Eu2FeF6 (Cmce)

The starting structure is that of Sr2CuF6 (Cmce), with Sr replaced by Eu, and Cu replaced by Fe.

VASP relaxed the atoms and the lattice in PBE+U, with PBE PAW potentials (F, Fe_pv, Eu), a 520 eV cutoff, Gaussian smearing of 0.05 eV, U = 5.3 eV on Fe d, U = 6 eV on Eu f and 4×4×4 k-points along the computed cell's own vectors. The spins are collinear and spin–orbit coupling is left out, so no moment has an orbital part. An atom's moment is the part within a sphere round it, so the atoms' moments needn't add up to the cell's. In a test, such moments on V to Ni lay typically 0.2 to 0.4 μB from measured ordered moments. In a test, a search of spin orders like the one below ended with antiparallel spins for three in four known antiferromagnets, and with parallel ones for seven in eight ferromagnets.

Computing times, on virtual CPUs of a shared server
Method | k-points | Work | Runs | Total CPU time
PBE+U (VASP) | 4×4×4 | 1 cell of 18 atoms, relaxed | 8 | 34 h
A total includes any relaxation, mostly from another method's geometry, and further runs for band edges, spin states, other properties or references, whose cells and meshes can differ.

The PBE+U formation energy is against the pure elements, each relaxed by the same method but with no U on Fe. It includes the fitted corrections of Wang et al. (2021) that the Materials Project uses: −0.462 eV for each F and −2.256 eV for each Fe. In a test on known compounds, such values lay typically 0.05 eV per atom from measured enthalpies, and over 0.18 in one case of ten. It doesn't show whether the crystal is stable against other compounds.

Property | Method and value
Net spin moment of the 18-atom cell | PBE+U gives 20.00 μB
Formation energy | PBE+U gives −3.596 eV/atom
Volume | PBE+U gives 16.16 Å³ per atom

In PBE+U the state given has antiparallel spins that don't cancel, and a gap at the computed k-points. Its spins started with sizes of 5 μB on Fe and 7 μB on Eu. The crystal was first relaxed from a start with parallel spins, and two other patterns of signs were then tried at that geometry. The lower lay 1 meV per atom of Eu or Fe below the first state, so it was relaxed in its turn and is the one given. The first had parallel spins, with a net moment of 36.00 μB for this cell. So small a difference leaves the true order open. The relaxation kept the symmetry of the atoms and their starting spins. Any distortions of under 0.02 Å were then averaged out.

The crystal is orthorhombic (Cmce). Its 18-atom cell in POSCAR format:
Eu2FeF6
1.0
8.5187 -2.9236 0
8.5187 2.9236 0
0 0 5.8384
F Fe Eu
12 2 4
Direct
0.9086 0.2555 0.3257
0.4922 0.0078 0.25
0.0078 0.4922 0.75
0.0914 0.7445 0.6743
0.5078 0.9922 0.75
0.2555 0.9086 0.6743
0.5914 0.2445 0.8257
0.7555 0.4086 0.8257
0.9922 0.5078 0.25
0.2445 0.5914 0.1743
0.4086 0.7555 0.1743
0.7445 0.0914 0.3257
0 0 0.5
0.5 0.5 0
0.3368 0.3368 0.5
0.8368 0.8368 0
0.1632 0.1632 0
0.6632 0.6632 0.5

Spin moments in μB, in the same order of atoms:
PBE+U: −0.04 −0.02 −0.02 −0.04 −0.02 −0.04 −0.04 −0.04 −0.02 −0.04 −0.04 −0.04 −3.78 −3.78 6.74 6.74 6.74 6.74